Relaxed structures: Cu3InSn3Bi

In Cu3InSn3Bi at 4.5 GPa, every Cu atom was replaced by Pd or Ag. Each began in the structure of Cu3InSn3Bi, and the atoms and the lattice relaxed at 4.5 GPa within its symmetry.

Cu3InSn3Bi (Pmm2), at 4.5 GPa, relaxed in PBEsol (VASP):
{"group": "Pmm2", "cell": {"a": 4.381, "b": 8.027, "c": 4.672}, "sites": [["Bi", "1a", 0, 0, 0.5856], ["Cu", "1b", 0, 0.5, 0.7376], ["Cu", "2h", 0.5, 0.3416, 0.9125], ["In", "1d", 0.5, 0.5, 0.4258], ["Sn", "1c", 0.5, 0, 0.0396], ["Sn", "2g", 0, 0.2849, 0.1933]]}

Pd3InSn3Bi (Pmm2), at 4.5 GPa, relaxed in PBEsol (VASP):
{"group": "Pmm2", "cell": {"a": 4.913, "b": 7.123, "c": 4.714}, "sites": [["Bi", "1a", 0, 0, 0.6341], ["In", "1d", 0.5, 0.5, 0.4062], ["Pd", "1b", 0, 0.5, 0.6474], ["Pd", "2h", 0.5, 0.3017, 0.8997], ["Sn", "1c", 0.5, 0, 0.2418], ["Sn", "2g", 0, 0.2888, 0.1356]]}

Ag3InSn3Bi (Pmm2), at 4.5 GPa, relaxed in PBEsol (VASP):
{"group": "Pmm2", "cell": {"a": 4.432, "b": 9.064, "c": 4.318}, "sites": [["Ag", "1b", 0, 0.5, 0.7646], ["Ag", "2h", 0.5, 0.2802, 0.7903], ["Bi", "1a", 0, 0, 0.676], ["In", "1d", 0.5, 0.5, 0.3007], ["Sn", "1c", 0.5, 0, 0.1679], ["Sn", "2g", 0, 0.2746, 0.255]]}
